Tetragonal MnMo7 from first principles

MnMo7 was modelled from VMo7 (P4/mmm) by replacing V by Mn.

How was it computed?
VASP relaxed the cell in r2SCAN, with PBE PAW potentials (Mn_pv, Mo_sv), a 500 eV cutoff, Gaussian smearing of 0.1 eV. That geometry also served for rVV10 (VASP). A copy was also relaxed with PBEsol (Quantum ESPRESSO) and the machine-learned potential PET-OMat-S.

Computing times, on virtual CPUs of a shared Intel Xeon server
Method | k-points | One run
r2SCAN (VASP) | 9×9×7 | not given
r2SCAN (GPAW) | 9×9×7 | 5.2 min on 8 CPUs
PBEsol (Quantum ESPRESSO) | 9×9×7 | not given
rVV10 (VASP) | 9×9×7 | not given
SCAN (VASP) | 9×9×7 | not given
TASK (VASP) | 9×9×7 | not given
PET-OMat-S | n/a | under 1 s on 1 CPU
One run is the wall time to compute the 8-atom cell from scratch, at fixed geometry with those k-points, plus any analysis of its bands, orbitals and charges, which differs between methods.

r2SCAN tends to overstate a metal's moments. The formation energy's elemental references include antiferromagnetic fcc Mn. The density of states is a broadened average over interpolated bands, and can be 20% or more from the value at the Fermi level itself. The spins were started parallel, and another order may lie lower.

What does the calculation predict?
Formation energy (eV/atom): r2SCAN gives 0.053, PBEsol gives 0.062, PET-OMat-S gives 0.059
Spin moment per atom (μB): r2SCAN gives 0.29, PBEsol gives 0.17, rVV10 gives 0.19
Volume per atom (Å³): r2SCAN gives 15.44, PBEsol gives 14.81, PET-OMat-S gives 15.21
Bulk modulus (GPa): PET-OMat-S gives 221
Density of states at E_F (states/eV per atom): r2SCAN gives 0.61, PBEsol gives 0.85, rVV10 gives 0.84

It has no band gap in r2SCAN, and the states at the Fermi level are mainly Mo d.

What is known of its stability?
At 0 K, PET-OMat-S finds no imaginary vibration in a supercell of 64 atoms. In r2SCAN it is unstable against its elements.

Where are the atoms?
The crystal is tetragonal (P4/mmm). Its primitive cell in extended XYZ format, in Å:
8
Lattice="4.4425 0 0 0 4.4425 0 0 0 6.2594" pbc="T T T"
Mn 0 0 0
Mo 0 0 3.13
Mo 2.221 2.221 0
Mo 2.221 2.221 3.13
Mo 0 2.221 1.576
Mo 0 2.221 4.683
Mo 2.221 0 1.576
Mo 2.221 0 4.683